Relaxed structures: In2PAs

In In2PAs, every As atom was replaced by N or Sb. Each began in the structure of In2PAs, and the atoms and the lattice relaxed within its symmetry.

In2PSb (R3m), held on the lattice of In2PAs, relaxed in PBE:
{"group": "R3m", "cell": {"a": 4.294, "c": 21.047}, "sites": [["In", "3a", 0, 0, 0.008], ["In", "3a", 0, 0, 0.4923], ["P", "3a", 0, 0, 0.1266], ["Sb", "3a", 0, 0, 0.6231]]}
